Relaxed structures: Pt3Pd3GeSi2

The amount of Cd in Pt3Pd3GeSi2 was varied, by putting it in place of one Pd atom (11-fold site) in cells of 27 and 18 atoms. In each cell the atoms and the lattice relaxed.

Pt3Pd3GeSi2 (Amm2), relaxed in r2SCAN (GPAW):
{"group": "Amm2", "cell": {"a": 3.588, "b": 10.981, "c": 6.808}, "sites": [["Ge", "2b", 0.5, 0, 0.9854], ["Pd", "2b", 0.5, 0, 0.3856], ["Pd", "4d", 0, 0.1352, 0.1344], ["Pt", "2a", 0, 0, 0.7104], ["Pt", "4e", 0.5, 0.2118, 0.8352], ["Si", "4d", 0, 0.1663, 0.4897]]}

Cd substituting for Pd (11-fold site) in Pt3Pd3GeSi2 (Amm2), 11.1% Cd, relaxed in PBEsol (GPAW):
27
Lattice="-3.4597 5.7219 -3.3186 3.4597 5.7219 3.3186 3.4689 0 -6.6474" pbc="T T T"
Cd 1.83 5.722 -7.392
Pd 3.529 1.498 -5.662
Pd 3.529 9.945 -5.662
Pt 0.039 5.722 -5.374
Pt 3.478 5.722 -5.227
Pt 1.71 3.461 -4.648
Pt 1.71 7.983 -4.648
Pt 5.202 3.4 -4.436
Pt 5.202 8.044 -4.436
Ge -1.693 5.722 -3.505
Ge 1.664 5.722 -3.407
Si 0.001 1.944 -3.341
Si 3.302 2.045 -3.324
Ge 5.203 5.722 -3.324
Si 3.302 9.399 -3.324
Si 0.001 9.499 -3.341
Pd -0.018 4.13 -2.372
Pd 3.399 4.212 -2.382
Pd 3.399 7.232 -2.382
Pd -0.018 7.314 -2.372
Pt 1.735 2.239 -1.275
Pt 1.735 9.204 -1.275
Pd 1.66 5.722 -0.773
Pd 5.147 5.722 -0.777
Si 0.252 3.705 0.091
Si 0.252 7.739 0.091
Pt 3.39 5.722 1.37

Cd substituting for Pd (11-fold site) in Pt3Pd3GeSi2 (Amm2), 16.7% Cd, relaxed in PBEsol (GPAW):
{"group": "Imm2", "cell": {"a": 6.899, "b": 11.502, "c": 6.675}, "sites": [["Cd", "2b", 0, 0.5, 0.1432], ["Ge", "2a", 0, 0, 0.2498], ["Ge", "2b", 0, 0.5, 0.7158], ["Pd", "2a", 0, 0, 0.6274], ["Pd", "8e", 0.2391, 0.3673, 0.898], ["Pt", "4c", 0.2405, 0, 0.949], ["Pt", "4d", 0, 0.1982, 0.0763], ["Pt", "4d", 0, 0.3034, 0.5483], ["Si", "8e", 0.2219, 0.1782, 0.7561]]}

Cd substituting for Pd (11-fold site) in Pt3Pd3GeSi2 (Amm2), 16.7% Cd, relaxed in r2SCAN (GPAW):
{"group": "Imm2", "cell": {"a": 7.079, "b": 11.485, "c": 6.656}, "sites": [["Cd", "2b", 0, 0.5, 0.1427], ["Ge", "2a", 0, 0, 0.2469], ["Ge", "2b", 0, 0.5, 0.7133], ["Pd", "2a", 0, 0, 0.628], ["Pd", "8e", 0.2405, 0.368, 0.8973], ["Pt", "4c", 0.2426, 0, 0.9484], ["Pt", "4d", 0, 0.1989, 0.0751], ["Pt", "4d", 0, 0.3011, 0.5534], ["Si", "8e", 0.2214, 0.1783, 0.7565]]}
